Relaxed structures: Cd4SnS4Te

In Cd4SnS4Te, every Cd atom was replaced by Mg or Hg. Each began in the structure of Cd4SnS4Te, and the atoms and the lattice relaxed within its symmetry.

Cd4SnS4Te (R3m), relaxed in r2SCAN (our DFT code):
{"group": "R3m", "cell": {"a": 3.987, "c": 48.991}, "sites": [["Cd", "3a", 0, 0, 0.2003], ["Cd", "3a", 0, 0, 0.5957], ["Cd", "3a", 0, 0, 0.8049], ["Cd", "3a", 0, 0, 0.9914], ["S", "3a", 0, 0, 0.1075], ["S", "3a", 0, 0, 0.2952], ["S", "3a", 0, 0, 0.5029], ["S", "3a", 0, 0, 0.899], ["Sn", "3a", 0, 0, 0.4054], ["Te", "3a", 0, 0, 0.6977]]}

Cd4SnS4Te (R3m), relaxed in PBEsol (our DFT code):
{"group": "R3m", "cell": {"a": 3.941, "c": 48.426}, "sites": [["Cd", "3a", 0, 0, 0.2005], ["Cd", "3a", 0, 0, 0.5957], ["Cd", "3a", 0, 0, 0.8051], ["Cd", "3a", 0, 0, 0.9912], ["S", "3a", 0, 0, 0.1073], ["S", "3a", 0, 0, 0.2953], ["S", "3a", 0, 0, 0.5026], ["S", "3a", 0, 0, 0.8989], ["Sn", "3a", 0, 0, 0.4056], ["Te", "3a", 0, 0, 0.6978]]}

Cd4SnS4Te (R3m), relaxed in HSE06 (our DFT code):
{"group": "R3m", "cell": {"a": 3.987, "c": 49.041}, "sites": [["Cd", "3a", 0, 0, 0.2], ["Cd", "3a", 0, 0, 0.5956], ["Cd", "3a", 0, 0, 0.8044], ["Cd", "3a", 0, 0, 0.9914], ["S", "3a", 0, 0, 0.1079], ["S", "3a", 0, 0, 0.2952], ["S", "3a", 0, 0, 0.5033], ["S", "3a", 0, 0, 0.8993], ["Sn", "3a", 0, 0, 0.4053], ["Te", "3a", 0, 0, 0.6976]]}

Cd4SnS4Te (R3m), relaxed in AM05 (SIESTA):
{"group": "R3m", "cell": {"a": 3.969, "c": 48.451}, "sites": [["Cd", "3a", 0, 0, 0.0092], ["Cd", "3a", 0, 0, 0.1947], ["Cd", "3a", 0, 0, 0.4045], ["Cd", "3a", 0, 0, 0.7996], ["S", "3a", 0, 0, 0.101], ["S", "3a", 0, 0, 0.4971], ["S", "3a", 0, 0, 0.7049], ["S", "3a", 0, 0, 0.8922], ["Sn", "3a", 0, 0, 0.5944], ["Te", "3a", 0, 0, 0.3025]]}

Mg4SnS4Te (R3m), relaxed in PBEsol (our DFT code) (doubtful: two programs disagree under PBEsol):
{"group": "R3m", "cell": {"a": 3.818, "c": 47.968}, "sites": [["Mg", "3a", 0, 0, 0.2007], ["Mg", "3a", 0, 0, 0.595], ["Mg", "3a", 0, 0, 0.8064], ["Mg", "3a", 0, 0, 0.9893], ["S", "3a", 0, 0, 0.1111], ["S", "3a", 0, 0, 0.2934], ["S", "3a", 0, 0, 0.5047], ["S", "3a", 0, 0, 0.8991], ["Sn", "3a", 0, 0, 0.4054], ["Te", "3a", 0, 0, 0.6949]]}

Mg4SnS4Te (R3m), relaxed in HSE06 (our DFT code):
{"group": "R3m", "cell": {"a": 3.834, "c": 48.197}, "sites": [["Mg", "3a", 0, 0, 0.011], ["Mg", "3a", 0, 0, 0.1936], ["Mg", "3a", 0, 0, 0.4051], ["Mg", "3a", 0, 0, 0.7993], ["S", "3a", 0, 0, 0.1008], ["S", "3a", 0, 0, 0.495], ["S", "3a", 0, 0, 0.7065], ["S", "3a", 0, 0, 0.8886], ["Sn", "3a", 0, 0, 0.5948], ["Te", "3a", 0, 0, 0.3053]]}

Mg4SnS4Te (R3m), relaxed in AM05 (SIESTA):
{"group": "R3m", "cell": {"a": 3.855, "c": 48.19}, "sites": [["Mg", "3a", 0, 0, 0.0106], ["Mg", "3a", 0, 0, 0.1937], ["Mg", "3a", 0, 0, 0.405], ["Mg", "3a", 0, 0, 0.7993], ["S", "3a", 0, 0, 0.1009], ["S", "3a", 0, 0, 0.4953], ["S", "3a", 0, 0, 0.7065], ["S", "3a", 0, 0, 0.8889], ["Sn", "3a", 0, 0, 0.5946], ["Te", "3a", 0, 0, 0.3051]]}

Hg4SnS4Te (R3m), unstable to distortion according to a learned potential, relaxed in r2SCAN (our DFT code) (doubtful: two programs disagree under PBEsol):
{"group": "R3m", "cell": {"a": 4.028, "c": 49.102}, "sites": [["Hg", "3a", 0, 0, 0.2013], ["Hg", "3a", 0, 0, 0.5958], ["Hg", "3a", 0, 0, 0.8064], ["Hg", "3a", 0, 0, 0.9912], ["S", "3a", 0, 0, 0.1031], ["S", "3a", 0, 0, 0.2967], ["S", "3a", 0, 0, 0.5007], ["S", "3a", 0, 0, 0.8987], ["Sn", "3a", 0, 0, 0.4055], ["Te", "3a", 0, 0, 0.7005]]}

Hg4SnS4Te (R3m), unstable to distortion according to a learned potential, relaxed in PBEsol (our DFT code) (doubtful: two programs disagree under PBEsol):
{"group": "R3m", "cell": {"a": 3.979, "c": 48.453}, "sites": [["Hg", "3a", 0, 0, 0.2011], ["Hg", "3a", 0, 0, 0.5958], ["Hg", "3a", 0, 0, 0.8061], ["Hg", "3a", 0, 0, 0.9913], ["S", "3a", 0, 0, 0.1039], ["S", "3a", 0, 0, 0.2965], ["S", "3a", 0, 0, 0.501], ["S", "3a", 0, 0, 0.8987], ["Sn", "3a", 0, 0, 0.4056], ["Te", "3a", 0, 0, 0.7]]}

Hg4SnS4Te (R3m), unstable to distortion according to a learned potential, relaxed in HSE06 (our DFT code):
{"group": "R3m", "cell": {"a": 4.013, "c": 49.073}, "sites": [["Hg", "3a", 0, 0, 0.0085], ["Hg", "3a", 0, 0, 0.1939], ["Hg", "3a", 0, 0, 0.4041], ["Hg", "3a", 0, 0, 0.7988], ["S", "3a", 0, 0, 0.1013], ["S", "3a", 0, 0, 0.4993], ["S", "3a", 0, 0, 0.7032], ["S", "3a", 0, 0, 0.8965], ["Sn", "3a", 0, 0, 0.5946], ["Te", "3a", 0, 0, 0.2998]]}

Hg4SnS4Te (R3m), unstable to distortion according to a learned potential, relaxed in AM05 (SIESTA):
{"group": "R3m", "cell": {"a": 3.991, "c": 48.568}, "sites": [["Hg", "3a", 0, 0, 0.2009], ["Hg", "3a", 0, 0, 0.5958], ["Hg", "3a", 0, 0, 0.8058], ["Hg", "3a", 0, 0, 0.9913], ["S", "3a", 0, 0, 0.1055], ["S", "3a", 0, 0, 0.2959], ["S", "3a", 0, 0, 0.5017], ["S", "3a", 0, 0, 0.8987], ["Sn", "3a", 0, 0, 0.4056], ["Te", "3a", 0, 0, 0.6988]]}

Mg4SnS4Te (R3m), held on the lattice of Cd4SnS4Te, relaxed in r2SCAN (our DFT code):
{"group": "R3m", "cell": {"a": 3.987, "c": 48.989}, "sites": [["Mg", "3a", 0, 0, 0.1997], ["Mg", "3a", 0, 0, 0.5942], ["Mg", "3a", 0, 0, 0.8051], ["Mg", "3a", 0, 0, 0.9889], ["S", "3a", 0, 0, 0.1117], ["S", "3a", 0, 0, 0.2946], ["S", "3a", 0, 0, 0.5055], ["S", "3a", 0, 0, 0.9001], ["Sn", "3a", 0, 0, 0.4046], ["Te", "3a", 0, 0, 0.6955]]}

Mg4SnS4Te (R3m), held on the lattice of Cd4SnS4Te, relaxed in PBEsol (our DFT code):
{"group": "R3m", "cell": {"a": 3.941, "c": 48.426}, "sites": [["Mg", "3a", 0, 0, 0.2002], ["Mg", "3a", 0, 0, 0.5948], ["Mg", "3a", 0, 0, 0.8056], ["Mg", "3a", 0, 0, 0.9894], ["S", "3a", 0, 0, 0.111], ["S", "3a", 0, 0, 0.294], ["S", "3a", 0, 0, 0.5048], ["S", "3a", 0, 0, 0.8994], ["Sn", "3a", 0, 0, 0.4052], ["Te", "3a", 0, 0, 0.6954]]}

Mg4SnS4Te (R3m), held on the lattice of Cd4SnS4Te, relaxed in HSE06 (our DFT code):
{"group": "R3m", "cell": {"a": 3.987, "c": 49.05}, "sites": [["Mg", "3a", 0, 0, 0.0115], ["Mg", "3a", 0, 0, 0.1952], ["Mg", "3a", 0, 0, 0.4061], ["Mg", "3a", 0, 0, 0.8006], ["S", "3a", 0, 0, 0.0996], ["S", "3a", 0, 0, 0.4941], ["S", "3a", 0, 0, 0.7051], ["S", "3a", 0, 0, 0.888], ["Sn", "3a", 0, 0, 0.5955], ["Te", "3a", 0, 0, 0.3043]]}

Mg4SnS4Te (R3m), held on the lattice of Cd4SnS4Te, relaxed in AM05 (SIESTA):
{"group": "R3m", "cell": {"a": 3.969, "c": 48.454}, "sites": [["Mg", "3a", 0, 0, 0.0104], ["Mg", "3a", 0, 0, 0.1944], ["Mg", "3a", 0, 0, 0.4051], ["Mg", "3a", 0, 0, 0.7997], ["S", "3a", 0, 0, 0.1007], ["S", "3a", 0, 0, 0.4953], ["S", "3a", 0, 0, 0.706], ["S", "3a", 0, 0, 0.8891], ["Sn", "3a", 0, 0, 0.5947], ["Te", "3a", 0, 0, 0.3046]]}
